Relaxed structures: SnSb

In SnSb, one Sn atom in 16 was replaced by Mg, As or Bi. All runs used one cell of 32 atoms, in which the atoms and the lattice relaxed.

SnSb (Fm-3m), relaxed in TPSS (VASP):
{"group": "Fm-3m", "cell": {"a": 6.151}, "sites": [["Sb", "4b", 0, 0, 0.5], ["Sn", "4a", 0, 0, 0]]}

Mg substituting for Sn in SnSb (Fm-3m), 1 in 16, relaxed in r2SCAN (VASP):
{"group": "Im-3m", "cell": {"a": 12.25}, "sites": [["Mg", "2a", 0, 0, 0], ["Sb", "8c", 0.25, 0.25, 0.25], ["Sb", "12d", 0, 0.25, 0.5], ["Sb", "12e", 0, 0, 0.248], ["Sn", "6b", 0, 0, 0.5], ["Sn", "24h", 0, 0.2501, 0.2501]]}

Mg substituting for Sn in SnSb (Fm-3m), 1 in 16, relaxed in PBEsol (VASP):
{"group": "Im-3m", "cell": {"a": 12.155}, "sites": [["Mg", "2a", 0, 0, 0], ["Sb", "8c", 0.25, 0.25, 0.25], ["Sb", "12d", 0, 0.25, 0.5], ["Sb", "12e", 0, 0, 0.248], ["Sn", "6b", 0, 0, 0.5], ["Sn", "24h", 0, 0.2501, 0.2501]]}

As substituting for Sn in SnSb (Fm-3m), 1 in 16, relaxed in r2SCAN (VASP):
{"group": "R3m", "cell": {"a": 17.306, "c": 10.68}, "sites": [["As", "3a", 0, 0, 0.9754], ["Sb", "3a", 0, 0, 0.5016], ["Sb", "9b", 0.0834, 0.1667, 0.1704], ["Sb", "9b", 0.1578, 0.0789, 0.8415], ["Sb", "9b", 0.1668, 0.3337, 0.8356], ["Sb", "18c", 0.0007, 0.251, 0.5045], ["Sn", "9b", 0.0051, 0.5025, 0.993], ["Sn", "9b", 0.0845, 0.1689, 0.6643], ["Sn", "9b", 0.1655, 0.0827, 0.333], ["Sn", "18c", 0.0855, 0.4177, 0.6668]]}

As substituting for Sn in SnSb (Fm-3m), 1 in 16, relaxed in PBEsol (VASP):
{"group": "R3m", "cell": {"a": 17.175, "c": 10.529}, "sites": [["As", "3a", 0, 0, 0.9916], ["Sb", "3a", 0, 0, 0.5012], ["Sb", "9b", 0.0817, 0.1633, 0.1645], ["Sb", "9b", 0.1605, 0.0803, 0.8401], ["Sb", "9b", 0.1667, 0.3334, 0.8348], ["Sb", "18c", 0.0002, 0.2502, 0.5018], ["Sn", "9b", 0.0026, 0.5013, 0.9973], ["Sn", "9b", 0.0836, 0.1672, 0.667], ["Sn", "9b", 0.166, 0.083, 0.3334], ["Sn", "18c", 0.0839, 0.4169, 0.6672]]}

Bi substituting for Sn in SnSb (Fm-3m), 1 in 16, relaxed in r2SCAN (VASP):
{"group": "Im-3m", "cell": {"a": 12.309}, "sites": [["Bi", "2a", 0, 0, 0], ["Sb", "8c", 0.25, 0.25, 0.25], ["Sb", "12d", 0, 0.25, 0.5], ["Sb", "12e", 0, 0, 0.2541], ["Sn", "6b", 0, 0, 0.5], ["Sn", "24h", 0, 0.2505, 0.2505]]}

Bi substituting for Sn in SnSb (Fm-3m), 1 in 16, relaxed in PBEsol (VASP):
{"group": "Im-3m", "cell": {"a": 12.21}, "sites": [["Bi", "2a", 0, 0, 0], ["Sb", "8c", 0.25, 0.25, 0.25], ["Sb", "12d", 0, 0.25, 0.5], ["Sb", "12e", 0, 0, 0.254], ["Sn", "6b", 0, 0, 0.5], ["Sn", "24h", 0, 0.2504, 0.2504]]}

Bi substituting for Sn in SnSb (Fm-3m), 1 in 16, relaxed in TPSS (VASP):
{"group": "Im-3m", "cell": {"a": 12.333}, "sites": [["Bi", "2a", 0, 0, 0], ["Sb", "8c", 0.25, 0.25, 0.25], ["Sb", "12d", 0, 0.25, 0.5], ["Sb", "12e", 0, 0, 0.2541], ["Sn", "6b", 0, 0, 0.5], ["Sn", "24h", 0, 0.2505, 0.2505]]}
